Relaxed structures: Ge3Si2C

A uniaxial stress strained Ge3Si2C along [001]. Positive strain is tensile. Indices refer to the conventional cell of the ordered crystal (Imm2). The atoms and the rest of the lattice relaxed, so that the only stress is the imposed one.

Ge3Si2C (Imm2), -1.5% uniaxial strain along [001], relaxed in LDA:
{"group": "Imm2", "cell": {"a": 3.664, "b": 10.961, "c": 5.081}, "sites": [["C", "2a", 0, 0, 0.2648], ["Ge", "2b", 0, 0.5, 0.5562], ["Ge", "4d", 0, 0.3325, 0.2467], ["Si", "4d", 0, 0.1423, 0.4678]]}

Ge3Si2C (Imm2), +1.5% uniaxial strain along [001], relaxed in LDA:
{"group": "Imm2", "cell": {"a": 3.631, "b": 10.865, "c": 5.236}, "sites": [["C", "2a", 0, 0, 0.7346], ["Ge", "2b", 0, 0.5, 0.4433], ["Ge", "4d", 0, 0.3334, 0.7536], ["Si", "4d", 0, 0.1428, 0.5325]]}

Ge3Si2C (Imm2), +3% uniaxial strain along [001], relaxed in LDA:
{"group": "Imm2", "cell": {"a": 3.614, "b": 10.823, "c": 5.314}, "sites": [["C", "2a", 0, 0, 0.2658], ["Ge", "2b", 0, 0.5, 0.5569], ["Ge", "4d", 0, 0.3338, 0.2464], ["Si", "4d", 0, 0.143, 0.4672]]}

Ge3Si2C (Imm2), +3% uniaxial strain along [001], other dimensions held, relaxed in LDA:
{"group": "Imm2", "cell": {"a": 3.647, "b": 10.911, "c": 5.314}, "sites": [["C", "2a", 0, 0, 0.2669], ["Ge", "2b", 0, 0.5, 0.5567], ["Ge", "4d", 0, 0.3336, 0.2458], ["Si", "4d", 0, 0.1429, 0.4674]]}
